Relaxed structures: Li3Hg

Biaxial strain was applied to Li3Hg in the (110) plane. Positive strain is tensile. The atoms and the rest of the lattice relaxed, so that the only stress is the imposed one.

Li3Hg (Fm-3m), relaxed in PBEsol (GPAW):
{"group": "Fm-3m", "cell": {"a": 6.49}, "sites": [["Hg", "4a", 0, 0, 0], ["Li", "4b", 0, 0, 0.5], ["Li", "8c", 0.25, 0.25, 0.25]]}

Li3Hg (Fm-3m), -0.8% biaxial strain in the (110) plane, relaxed in PBEsol (GPAW):
{"group": "Immm", "cell": {"a": 4.553, "b": 4.615, "c": 6.438}, "sites": [["Hg", "2a", 0, 0, 0], ["Li", "2c", 0, 0, 0.5], ["Li", "4j", 0, 0.5, 0.2497]]}

Li3Hg (Fm-3m), +0.8% biaxial strain in the (110) plane, relaxed in PBEsol (GPAW):
{"group": "Immm", "cell": {"a": 4.56, "b": 4.626, "c": 6.542}, "sites": [["Hg", "2a", 0, 0, 0], ["Li", "2c", 0, 0, 0.5], ["Li", "4j", 0, 0.5, 0.2497]]}

Li3Hg (Fm-3m), +1.6% biaxial strain in the (110) plane, relaxed in PBEsol (GPAW):
{"group": "Immm", "cell": {"a": 4.532, "b": 4.663, "c": 6.594}, "sites": [["Hg", "2a", 0, 0, 0], ["Li", "2c", 0, 0, 0.5], ["Li", "4j", 0, 0.5, 0.2495]]}

Li3Hg (Fm-3m), +1.6% biaxial strain in the (110) plane, other dimensions held, relaxed in PBEsol (GPAW):
{"group": "Immm", "cell": {"a": 4.589, "b": 4.663, "c": 6.594}, "sites": [["Hg", "2a", 0, 0, 0], ["Li", "2c", 0, 0, 0.5], ["Li", "4j", 0, 0.5, 0.2498]]}
